Relaxed structures: V2S3Te

One point defect at a time was put into V2S3Te: S-on-Te antisite; V-on-Te antisite. The perfect cell has 24 atoms. Its lattice was held, and the atoms relaxed.

A neutral S-on-Te antisite in V2S3Te (P3m1), 24-atom cell, spin-polarized, relaxed in PBE+D3(BJ) (GPAW):
{"group": "P3m1", "cell": {"a": 6.465, "c": 12.043}, "sites": [["S", "1a", 0, 0, 0.1455], ["S", "1a", 0, 0, 0.3918], ["S", "1c", "2/3", "1/3", 0.621], ["S", "1c", "2/3", "1/3", 0.863], ["S", "3d", 0.0004, 0.5002, 0.3835], ["S", "3d", 0.1661, 0.3323, 0.8636], ["S", "3d", 0.1668, 0.3337, 0.6209], ["Te", "3d", 0.0008, 0.5004, 0.108], ["V", "1a", 0, 0, 0.7417], ["V", "1c", "2/3", "1/3", 0.2718], ["V", "3d", 0.0005, 0.5003, 0.742], ["V", "3d", 0.1625, 0.325, 0.2703]]}
